Relaxed structures: BeO

A uniaxial stress strained BeO along [1-100]. Positive strain is tensile. The atoms and the rest of the lattice relaxed, so that the only stress is the imposed one.

BeO (P63mc), relaxed in SG4 (VASP):
{"group": "P6_3mc", "cell": {"a": 2.691, "c": 4.37}, "sites": [["Be", "2b", "1/3", "2/3", 0.0001], ["O", "2b", "1/3", "2/3", 0.3779]]}

BeO (P63mc), relaxed in r2SCAN+D3(BJ) (our DFT code):
{"group": "P6_3mc", "cell": {"a": 2.681, "c": 4.354}, "sites": [["Be", "2b", "1/3", "2/3", 0.0002], ["O", "2b", "1/3", "2/3", 0.3778]]}

BeO (P63mc), -1% uniaxial strain along [1-100], relaxed in r2SCAN (our DFT code):
{"group": "Cmc2_1", "cell": {"a": 2.697, "b": 4.613, "c": 4.375}, "sites": [["Be", "4a", 0, 0.3332, 0.9996], ["O", "4a", 0, 0.3323, 0.6224]]}

BeO (P63mc), -1% uniaxial strain along [1-100], relaxed in PBEsol (our DFT code):
{"group": "Cmc2_1", "cell": {"a": 2.7, "b": 4.617, "c": 4.379}, "sites": [["Be", "4a", 0, 0.3332, 0.9996], ["O", "4a", 0, 0.3323, 0.6224]]}

BeO (P63mc), -1% uniaxial strain along [1-100], relaxed in SG4 (VASP):
{"group": "Cmc2_1", "cell": {"a": 2.698, "b": 4.614, "c": 4.376}, "sites": [["Be", "4a", 0, 0.3331, 0.9996], ["O", "4a", 0, 0.3322, 0.6224]]}

BeO (P63mc), +1% uniaxial strain along [1-100], relaxed in r2SCAN (our DFT code):
{"group": "Cmc2_1", "cell": {"a": 2.684, "b": 4.707, "c": 4.364}, "sites": [["Be", "4a", 0, 0.3334, 0.5001], ["O", "4a", 0, 0.3343, 0.1219]]}

BeO (P63mc), +1% uniaxial strain along [1-100], relaxed in PBEsol (our DFT code):
{"group": "Cmc2_1", "cell": {"a": 2.686, "b": 4.711, "c": 4.366}, "sites": [["Be", "4a", 0, 0.3335, 0.5001], ["O", "4a", 0, 0.3343, 0.1219]]}

BeO (P63mc), +1% uniaxial strain along [1-100], relaxed in SG4 (VASP):
{"group": "Cmc2_1", "cell": {"a": 2.684, "b": 4.707, "c": 4.363}, "sites": [["Be", "4a", 0, 0.3335, 0.5001], ["O", "4a", 0, 0.3343, 0.1219]]}

BeO (P63mc), +2% uniaxial strain along [1-100], relaxed in r2SCAN (our DFT code):
{"group": "Cmc2_1", "cell": {"a": 2.678, "b": 4.753, "c": 4.358}, "sites": [["Be", "4a", 0, 0.3334, 0.5003], ["O", "4a", 0, 0.3351, 0.1217]]}

BeO (P63mc), +2% uniaxial strain along [1-100], relaxed in PBEsol (our DFT code):
{"group": "Cmc2_1", "cell": {"a": 2.68, "b": 4.757, "c": 4.36}, "sites": [["Be", "4a", 0, 0.3335, 0.5004], ["O", "4a", 0, 0.3352, 0.1216]]}

BeO (P63mc), +2% uniaxial strain along [1-100], relaxed in SG4 (VASP):
{"group": "Cmc2_1", "cell": {"a": 2.678, "b": 4.754, "c": 4.357}, "sites": [["Be", "4a", 0, 0.3336, 0.5004], ["O", "4a", 0, 0.3353, 0.1216]]}

BeO (P63mc), +2% uniaxial strain along [1-100], relaxed in r2SCAN+D3(BJ) (our DFT code):
{"group": "Cmc2_1", "cell": {"a": 2.668, "b": 4.736, "c": 4.342}, "sites": [["Be", "4a", 0, 0.3335, 0.5003], ["O", "4a", 0, 0.3352, 0.1217]]}

BeO (P63mc), +2% uniaxial strain along [1-100], other dimensions held, relaxed in r2SCAN (our DFT code):
{"group": "Cmc2_1", "cell": {"a": 2.69, "b": 4.753, "c": 4.37}, "sites": [["Be", "4a", 0, 0.3334, 0.5003], ["O", "4a", 0, 0.3348, 0.1217]]}

BeO (P63mc), +2% uniaxial strain along [1-100], other dimensions held, relaxed in PBEsol (our DFT code):
{"group": "Cmc2_1", "cell": {"a": 2.693, "b": 4.757, "c": 4.373}, "sites": [["Be", "4a", 0, 0.3335, 0.5004], ["O", "4a", 0, 0.3348, 0.1216]]}

BeO (P63mc), +2% uniaxial strain along [1-100], other dimensions held, relaxed in SG4 (VASP):
{"group": "Cmc2_1", "cell": {"a": 2.691, "b": 4.754, "c": 4.37}, "sites": [["Be", "4a", 0, 0.3335, 0.5004], ["O", "4a", 0, 0.3349, 0.1216]]}
